Relaxed structures: Fe4STe3

Hydrostatic pressure was applied to Fe4STe3. The atoms and the lattice relaxed at each pressure.

Fe4STe3 (I4mm), at 3 GPa, spin-polarized, relaxed in PBE+D3(BJ) (VASP):
{"group": "I4mm", "cell": {"a": 4.983, "c": 11.817}, "sites": [["Fe", "8c", 0.2473, 0.2473, 0.7452], ["S", "2a", 0, 0, 0.6255], ["Te", "2a", 0, 0, 0.0921], ["Te", "4b", 0, 0.5, 0.4008]]}

Fe4STe3 (I4mm), at 6 GPa, spin-polarized, relaxed in PBE+D3(BJ) (VASP):
{"group": "I4mm", "cell": {"a": 4.943, "c": 11.572}, "sites": [["Fe", "8c", 0.2471, 0.2471, 0.7451], ["S", "2a", 0, 0, 0.6221], ["Te", "2a", 0, 0, 0.0897], ["Te", "4b", 0, 0.5, 0.4038]]}

Fe4STe3 (I4mm), at 12 GPa, spin-polarized, relaxed in PBE+D3(BJ) (VASP):
{"group": "I4mm", "cell": {"a": 4.876, "c": 11.243}, "sites": [["Fe", "8c", 0.2469, 0.2469, 0.7451], ["S", "2a", 0, 0, 0.6171], ["Te", "2a", 0, 0, 0.0869], ["Te", "4b", 0, 0.5, 0.4079]]}
